Computed properties of Sc4PdAg2Ga (R-3m)

Sc4PdAg2Ga was modelled from Sc4PdAu2Ga (R-3m) by replacing Au by Ag.

Our DFT code relaxed the cell in r2SCAN, with our DFT code's soft PAW datasets, plane waves to 500 eV, Gaussian smearing of 0.1 eV. A copy was also relaxed with the hybrid HSE06 (our DFT code), PBEsol (our DFT code) and the machine-learned potential MACE-MPA-0.

Computing times, on virtual CPUs of a shared AMD EPYC server
Method | k-points | One run
r2SCAN (our DFT code) | 10×10×10 | 2.3 min on 1 CPU
PBEsol (our DFT code) | 10×10×10 | 76 s on 1 CPU
LAK (VASP) | 10×10×10 | not given
r2SCAN-L (VASP) | 10×10×10 | not given
HSE06 (our DFT code) | 8×8×8 | 46 s on 12 CPUs
MACE-MPA-0 | n/a | under 1 s on 1 CPU
One run is the wall time to compute the 8-atom cell from scratch, at fixed geometry with those k-points, plus any analysis of its bands, orbitals and charges, which differs between methods.

HSE06 tends to make a metal's bands too wide and its moments too large, so a GGA is often nearer to measurement. The density of states is a broadened average over interpolated bands, and can be 20% or more from the value at the Fermi level itself.

The crystal is trigonal (R-3m). Its primitive cell in extended XYZ format, in Å:
8
Lattice="-4.7624 0 0 2.3812 -4.1244 0 2.3812 1.3748 7.7832" pbc="T T T"
Sc 0 0 2.872
Sc 0 -2.75 4.911
Sc -2.381 -1.375 0.931
Sc 2.381 -1.375 6.852
Ga 2.381 -1.375 3.892
Pd 0 0 0
Ag 0 0 5.787
Ag 0 -2.75 1.996

Property | r2SCAN | HSE06 | PBEsol | MACE-MPA-0
Formation energy (eV/atom) | −0.556 | −0.588 | −0.548 | −0.529
Volume per atom (Å³) | 19.11 | 19.32 | 18.59 | 19.53
Bulk modulus (GPa) | 96 | n/a | 98 | 73
Density of states at E_F (states/eV per atom) | 0.72 | 0.59 | 0.82 | n/a
Shear modulus (GPa) | 36 | n/a | 36 | 33
Debye temperature from elasticity (K) | 302 | n/a | 300 | 289
Highest phonon at Γ (cm⁻¹) | n/a | n/a | 222 | 184

It has no band gap in r2SCAN, and the states at the Fermi level are mainly Sc d. It has none in HSE06 either.

At 0 K, PBEsol finds no imaginary vibration at the zone centre.